Relaxed structures: KNO3

In KNO3, every K atom was replaced by Cs or Tl. Each began in the structure of KNO3, and the atoms and the lattice relaxed within its symmetry.

KNO3 (R3m), relaxed in PBEsol (VASP):
{"group": "R3m", "cell": {"a": 5.429, "c": 9.017}, "sites": [["K", "3a", 0, 0, 0.9992], ["N", "3a", 0, 0, 0.4388], ["O", "9b", 0.0647, 0.5323, 0.104]]}

CsNO3 (R3m), relaxed in PBEsol (VASP) (doubtful):
{"group": "R3m", "cell": {"a": 5.858, "c": 10.332}, "sites": [["Cs", "3a", 0, 0, 0.9915], ["N", "3a", 0, 0, 0.4402], ["O", "9b", 0.0841, 0.542, 0.1061]]}

TlNO3 (R3m), relaxed in PBEsol (VASP) (doubtful):
{"group": "R3m", "cell": {"a": 5.534, "c": 9.511}, "sites": [["N", "3a", 0, 0, 0.4385], ["O", "9b", 0.0693, 0.5346, 0.1039], ["Tl", "3a", 0, 0, 0.9995]]}

TlNO3 (R3m), relaxed in r2SCAN (VASP) (doubtful: it relaxed to a cell whose proportions differ from the given one's by over 8%):
{"group": "R3m", "cell": {"a": 5.691, "c": 8.739}, "sites": [["N", "3a", 0, 0, 0.4361], ["O", "9b", 0.077, 0.5385, 0.1012], ["Tl", "3a", 0, 0, 0.0101]]}

TlNO3 (R3m), held on the lattice of KNO3, relaxed in PBEsol (VASP):
{"group": "R3m", "cell": {"a": 5.429, "c": 9.017}, "sites": [["N", "3a", 0, 0, 0.4375], ["O", "9b", 0.0644, 0.5322, 0.1028], ["Tl", "3a", 0, 0, 0.004]]}

TlNO3 (R3m), held on the lattice of KNO3, relaxed in r2SCAN (VASP):
{"group": "R3m", "cell": {"a": 5.455, "c": 8.691}, "sites": [["N", "3a", 0, 0, 0.4361], ["O", "9b", 0.0662, 0.5331, 0.1013], ["Tl", "3a", 0, 0, 0.0098]]}
